Relaxed structures: ZrN

Films of ZrN with (001) faces were cut to different thicknesses. Each has the bulk's composition, and bare surfaces. The in-plane lattice was held at the bulk's, and all atoms relaxed.

The (001) surface of ZrN (Fm-3m), 4.6 Å film, relaxed in PBEsol (GPAW):
4
Lattice="3.2133 0 0 0 3.2133 0 0 0 15.2773" pbc="T T F"
N 0 0 6.496
Zr 1.607 1.607 6.582
Zr 0 0 8.696
N 1.607 1.607 8.781

The (001) surface of ZrN (Fm-3m), 9.1 Å film, relaxed in PBEsol (GPAW):
8
Lattice="3.2133 0 0 0 3.2133 0 0 0 19.832" pbc="T T F"
N 0 0 6.475
Zr 1.607 1.607 6.619
N 1.607 1.607 8.737
Zr 0 0 8.815
Zr 1.607 1.607 11.017
N 0 0 11.095
Zr 0 0 13.213
N 1.607 1.607 13.357

The (001) surface of ZrN (Fm-3m), 13.7 Å film, relaxed in PBEsol (GPAW):
12
Lattice="3.2133 0 0 0 3.2133 0 0 0 24.3866" pbc="T T F"
N 0 0 6.455
Zr 1.607 1.607 6.631
Zr 0 0 8.809
N 1.607 1.607 8.757
Zr 1.607 1.607 11.025
N 0 0 11.105
N 1.607 1.607 13.281
Zr 0 0 13.362
N 0 0 15.629
Zr 1.607 1.607 15.577
Zr 0 0 17.756
N 1.607 1.607 17.931

The (001) surface of ZrN (Fm-3m), 18.2 Å film, relaxed in PBEsol (GPAW):
16
Lattice="3.2133 0 0 0 3.2133 0 0 0 28.9413" pbc="T T F"
N 0 0 6.455
Zr 1.607 1.607 6.628
Zr 0 0 8.798
N 1.607 1.607 8.773
Zr 1.607 1.607 11.047
N 0 0 11.08
N 1.607 1.607 13.305
Zr 0 0 13.351
N 0 0 15.637
Zr 1.607 1.607 15.59
Zr 0 0 17.894
N 1.607 1.607 17.861
Zr 1.607 1.607 20.143
N 0 0 20.168
Zr 0 0 22.314
N 1.607 1.607 22.486
